Relaxed structures: LiH3NBr

In LiH3NBr, every Li atom was replaced by Na, K, Cu or Ag. Each began in the structure of LiH3NBr, and the atoms and the lattice relaxed within its symmetry.

LiH3NBr (P21), relaxed in PBEsol (VASP):
{"group": "P2_1", "cell": {"a": 4.058, "b": 5.737, "c": 6.96, "beta": 104.96}, "sites": [["Br", "2a", 0.3387, 0.7862, 0.6812], ["H", "2a", 0.1638, 0.2286, 0.904], ["H", "2a", 0.1715, 0.7986, 0.0191], ["H", "2a", 0.2093, 0.6175, 0.2075], ["Li", "2a", 0.1799, 0.0182, 0.355], ["N", "2a", 0.0907, 0.769, 0.1458]]}

CuH3NBr (P21), relaxed in PBEsol (VASP):
{"group": "P2_1", "cell": {"a": 3.903, "b": 5.614, "c": 6.88, "beta": 98.18}, "sites": [["Br", "2a", 0.2149, 0.6993, 0.347], ["Cu", "2a", 0.2642, 0.4584, 0.6758], ["H", "2a", 0.2205, 0.8779, 0.7948], ["H", "2a", 0.3557, 0.7186, 0.9948], ["H", "2a", 0.3759, 0.2918, 0.1617], ["N", "2a", 0.3758, 0.7361, 0.8473]]}
